Computed properties of Ni6Ag2BiSb (Pmm2)

Ni6Ag2BiSb was derived from Ni6In2BiSb (Pmm2; itself made from Ni3InSb by substitution) by replacing In by Ag.

The geometry is from r2SCAN (VASP, 450 eV cutoff) under symmetry constraints. Values from PBEsol (VASP) and the machine-learned potential MACE-MPA-0 follow a separate relaxation.

Computing times, on virtual CPUs of a shared Intel Xeon server
Method | k-points | One run
r2SCAN (VASP) | 8×7×5 | 3.2 min on 8 CPUs
PBEsol (VASP) | 8×7×5 | 2 min on 4 CPUs
SCAN (VASP) | 8×7×5 | 5.4 min on 8 CPUs
MACE-MPA-0 | n/a | under 1 s on 1 CPU
One run is the wall time to compute the 10-atom cell from scratch, at fixed geometry with those k-points, plus any analysis of its bands, orbitals and charges, which differs between methods.

The properties listed below are for a state with no moment on Ni. The density of states is a broadened average over interpolated bands, and can be 20% or more from the value at the Fermi level itself.

Orthorhombic, Pmm2 (No. 25), with a = 4.165 Å, b = 5.026 Å, c = 7.374 Å
Ni 2h (1/2, 0.250, 0.844), 1b (0, 1/2, 0.005), 2g (0, 0.252, 0.325), 1d (1/2, 1/2, 0.486)
Ag 1a (0, 0, 0.001), 1c (1/2, 0, 0.506)
Sb 1d (1/2, 1/2, 0.164)
Bi 1b (0, 1/2, 0.668)

At 0 K, MACE-MPA-0 finds a vibration that is very soft or unstable. In r2SCAN it is unstable against its elements.

Formation energy (eV/atom): r2SCAN gives 0.268, PBEsol gives 0.212, MACE-MPA-0 gives 0.211
Volume per atom (Å³): r2SCAN gives 15.43, PBEsol gives 15.15, MACE-MPA-0 gives 15.94
Density of states at E_F (states/eV per atom): r2SCAN gives 0.71, PBEsol gives 0.74

It has no band gap in r2SCAN, and the states at the Fermi level are mainly Ni d.